Relaxed structures: TiNbAlC

The Ti and Nb atoms of TiNbAlC were arranged in different patterns on the sites that they share. All patterns used one cell of 16 atoms with 8 of these sites, and the atoms and the lattice relaxed.

TiNbAlC (P-3m1), P-3m1 order with 17% unlike pairs, relaxed in r2SCAN (VASP):
{"group": "P-3m1", "cell": {"a": 3.072, "c": 27.779}, "sites": [["Al", "2d", "1/3", "2/3", 0.1267], ["Al", "2d", "1/3", "2/3", 0.6229], ["C", "1a", 0, 0, 0], ["C", "1b", 0, 0, 0.5], ["C", "2c", 0, 0, 0.2491], ["Nb", "2d", "1/3", "2/3", 0.2953], ["Nb", "2d", "1/3", "2/3", 0.9547], ["Ti", "2d", "1/3", "2/3", 0.4585], ["Ti", "2d", "1/3", "2/3", 0.7919]]}

TiNbAlC (P-3m1), P-3m1 order with 17% unlike pairs, relaxed in PBEsol (GPAW):
{"group": "P-3m1", "cell": {"a": 3.055, "c": 27.61}, "sites": [["Al", "2d", "1/3", "2/3", 0.1267], ["Al", "2d", "1/3", "2/3", 0.6228], ["C", "1a", 0, 0, 0], ["C", "1b", 0, 0, 0.5], ["C", "2c", 0, 0, 0.2493], ["Nb", "2d", "1/3", "2/3", 0.295], ["Nb", "2d", "1/3", "2/3", 0.955], ["Ti", "2d", "1/3", "2/3", 0.4586], ["Ti", "2d", "1/3", "2/3", 0.7918]]}

TiNbAlC (P-6m2), relaxed in r2SCAN (VASP):
{"group": "P-6m2", "cell": {"a": 3.079, "c": 27.718}, "sites": [["Al", "1c", "1/3", "2/3", 0], ["Al", "1d", "1/3", "2/3", 0.5], ["Al", "2i", "2/3", "1/3", 0.2463], ["C", "2g", 0, 0, 0.1232], ["C", "2g", 0, 0, 0.3731], ["Nb", "2h", "1/3", "2/3", 0.328], ["Nb", "2i", "2/3", "1/3", 0.4186], ["Ti", "2h", "1/3", "2/3", 0.1648], ["Ti", "2i", "2/3", "1/3", 0.0821]]}

TiNbAlC (P-6m2), relaxed in PBEsol (GPAW):
{"group": "P-6m2", "cell": {"a": 3.062, "c": 27.544}, "sites": [["Al", "1c", "1/3", "2/3", 0], ["Al", "1d", "1/3", "2/3", 0.5], ["Al", "2i", "2/3", "1/3", 0.2464], ["C", "2g", 0, 0, 0.1233], ["C", "2g", 0, 0, 0.3732], ["Nb", "2h", "1/3", "2/3", 0.3284], ["Nb", "2i", "2/3", "1/3", 0.4184], ["Ti", "2h", "1/3", "2/3", 0.1647], ["Ti", "2i", "2/3", "1/3", 0.0822]]}
